Relaxed structures: KAg3ZrSe4

The amount of Cd in KAg3ZrSe4 was varied, by putting it in place of one Ag atom in cells of 36 and 18 atoms. In each cell the atoms and the lattice relaxed.

KAg3ZrSe4 (P-43m), relaxed in WC (GPAW):
{"group": "P-43m", "cell": {"a": 6.393}, "sites": [["Ag", "3c", 0, 0.5, 0.5], ["K", "1a", 0, 0, 0], ["Se", "4e", 0.2726, 0.2726, 0.7274], ["Zr", "1b", 0.5, 0.5, 0.5]]}

KAg3ZrSe4 (P-43m), relaxed in r2SCAN+D3(BJ) (our DFT code):
{"group": "P-43m", "cell": {"a": 6.435}, "sites": [["Ag", "3c", 0, 0.5, 0.5], ["K", "1a", 0, 0, 0], ["Se", "4e", 0.2731, 0.2731, 0.7269], ["Zr", "1b", 0.5, 0.5, 0.5]]}

KAg3ZrSe4 (P-43m), relaxed in ωB97X (VASP):
{"group": "P-43m", "cell": {"a": 6.543}, "sites": [["Ag", "3c", 0, 0.5, 0.5], ["K", "1a", 0, 0, 0], ["Se", "4e", 0.2767, 0.2767, 0.7233], ["Zr", "1b", 0.5, 0.5, 0.5]]}

Cd substituting for Ag in KAg3ZrSe4 (P-43m), 8.33% Cd, spin-polarized, relaxed in r2SCAN (our DFT code):
{"group": "I-42m", "cell": {"a": 12.874, "c": 13.346}, "sites": [["Ag", "2b", 0, 0, 0.5], ["Ag", "4c", 0, 0.5, 0], ["Ag", "16j", 0.0031, 0.2499, 0.2546], ["Cd", "2a", 0, 0, 0], ["K", "8i", 0.2436, 0.2436, 0.0006], ["Se", "8i", 0.109, 0.109, 0.8559], ["Se", "8i", 0.1151, 0.1151, 0.3699], ["Se", "16j", 0.1121, 0.3865, 0.1385], ["Zr", "4d", 0, 0.5, 0.25], ["Zr", "4e", 0, 0, 0.2645]]}

Cd substituting for Ag in KAg3ZrSe4 (P-43m), 8.33% Cd, spin-polarized, relaxed in PBEsol (our DFT code):
{"group": "I-42m", "cell": {"a": 12.679, "c": 13.124}, "sites": [["Ag", "2b", 0, 0, 0.5], ["Ag", "4c", 0, 0.5, 0], ["Ag", "16j", 0.0031, 0.2501, 0.2547], ["Cd", "2a", 0, 0, 0], ["K", "8i", 0.2433, 0.2433, 0.0006], ["Se", "8i", 0.111, 0.111, 0.8553], ["Se", "8i", 0.1161, 0.1161, 0.3708], ["Se", "16j", 0.1131, 0.3855, 0.1374], ["Zr", "4d", 0, 0.5, 0.25], ["Zr", "4e", 0, 0, 0.2642]]}

Cd substituting for Ag in KAg3ZrSe4 (P-43m), 8.33% Cd, spin-polarized, relaxed in r2SCAN+D3(BJ) (our DFT code):
{"group": "I-42m", "cell": {"a": 12.757, "c": 13.246}, "sites": [["Ag", "2b", 0, 0, 0.5], ["Ag", "4c", 0, 0.5, 0], ["Ag", "16j", 0.0036, 0.2498, 0.2547], ["Cd", "2a", 0, 0, 0], ["K", "8i", 0.2429, 0.2429, 0.0006], ["Se", "8i", 0.1096, 0.1096, 0.8563], ["Se", "8i", 0.1161, 0.1161, 0.3711], ["Se", "16j", 0.113, 0.3858, 0.1377], ["Zr", "4d", 0, 0.5, 0.25], ["Zr", "4e", 0, 0, 0.2651]]}

Cd substituting for Ag in KAg3ZrSe4 (P-43m), 8.33% Cd, spin-polarized, relaxed in ωB97X (VASP):
{"group": "I-42m", "cell": {"a": 12.905, "c": 13.344}, "sites": [["Ag", "2b", 0, 0, 0.5], ["Ag", "4c", 0, 0.5, 0], ["Ag", "16j", 0.0024, 0.25, 0.2548], ["Cd", "2a", 0, 0, 0], ["K", "8i", 0.2438, 0.2438, 0.0006], ["Se", "8i", 0.1085, 0.1085, 0.8562], ["Se", "8i", 0.1146, 0.1146, 0.3696], ["Se", "16j", 0.1113, 0.3865, 0.1388], ["Zr", "4d", 0, 0.5, 0.25], ["Zr", "4e", 0, 0, 0.2643]]}

Cd substituting for Ag in KAg3ZrSe4 (P-43m), 8.33% Cd, spin-polarized, relaxed in HSE06 (VASP):
{"group": "I-42m", "cell": {"a": 12.938, "c": 13.385}, "sites": [["Ag", "2b", 0, 0, 0.5], ["Ag", "4c", 0, 0.5, 0], ["Ag", "16j", 0.0023, 0.25, 0.2546], ["Cd", "2a", 0, 0, 0], ["K", "8i", 0.2443, 0.2443, 0.0008], ["Se", "8i", 0.1083, 0.1083, 0.8558], ["Se", "8i", 0.114, 0.114, 0.3687], ["Se", "16j", 0.1109, 0.387, 0.1393], ["Zr", "4d", 0, 0.5, 0.25], ["Zr", "4e", 0, 0, 0.2638]]}

Cd substituting for Ag in KAg3ZrSe4 (P-43m), 16.7% Cd, relaxed in r2SCAN (our DFT code):
{"group": "I-4m2", "cell": {"a": 9.039, "c": 13.682}, "sites": [["Ag", "2d", 0, 0.5, 0.75], ["Ag", "8g", 0.2436, 0.2436, 0], ["Cd", "2c", 0, 0.5, 0.25], ["K", "4e", 0, 0, 0.2629], ["Se", "8i", 0, 0.2693, 0.8822], ["Se", "8i", 0, 0.2825, 0.3943], ["Zr", "4f", 0, 0.5, 0.5134]]}

Cd substituting for Ag in KAg3ZrSe4 (P-43m), 16.7% Cd, relaxed in PBEsol (our DFT code):
{"group": "I-4m2", "cell": {"a": 8.901, "c": 13.473}, "sites": [["Ag", "2d", 0, 0.5, 0.75], ["Ag", "8g", 0.2437, 0.2437, 0], ["Cd", "2c", 0, 0.5, 0.25], ["K", "4e", 0, 0, 0.2628], ["Se", "8i", 0, 0.2671, 0.8815], ["Se", "8i", 0, 0.2793, 0.3944], ["Zr", "4f", 0, 0.5, 0.5133]]}

Cd substituting for Ag in KAg3ZrSe4 (P-43m), 16.7% Cd, relaxed in WC (GPAW):
{"group": "I-4m2", "cell": {"a": 8.909, "c": 13.479}, "sites": [["Ag", "2d", 0, 0.5, 0.75], ["Ag", "8g", 0.2437, 0.2437, 0], ["Cd", "2c", 0, 0.5, 0.25], ["K", "4e", 0, 0, 0.2628], ["Se", "8i", 0, 0.2672, 0.8816], ["Se", "8i", 0, 0.2797, 0.3941], ["Zr", "4f", 0, 0.5, 0.5132]]}

Cd substituting for Ag in KAg3ZrSe4 (P-43m), 16.7% Cd, relaxed in r2SCAN+D3(BJ) (our DFT code):
{"group": "I-4m2", "cell": {"a": 8.95, "c": 13.596}, "sites": [["Ag", "2d", 0, 0.5, 0.75], ["Ag", "8g", 0.2429, 0.2429, 0], ["Cd", "2c", 0, 0.5, 0.25], ["K", "4e", 0, 0, 0.2637], ["Se", "8i", 0, 0.2671, 0.8811], ["Se", "8i", 0, 0.2814, 0.3938], ["Zr", "4f", 0, 0.5, 0.514]]}

Cd substituting for Ag in KAg3ZrSe4 (P-43m), 16.7% Cd, relaxed in HSE06 (VASP):
{"group": "I-4m2", "cell": {"a": 9.1, "c": 13.72}, "sites": [["Ag", "2d", 0, 0.5, 0.75], ["Ag", "8g", 0.2443, 0.2443, 0], ["Cd", "2c", 0, 0.5, 0.25], ["K", "4e", 0, 0, 0.2621], ["Se", "8i", 0, 0.2717, 0.8834], ["Se", "8i", 0, 0.2843, 0.3947], ["Zr", "4f", 0, 0.5, 0.5129]]}
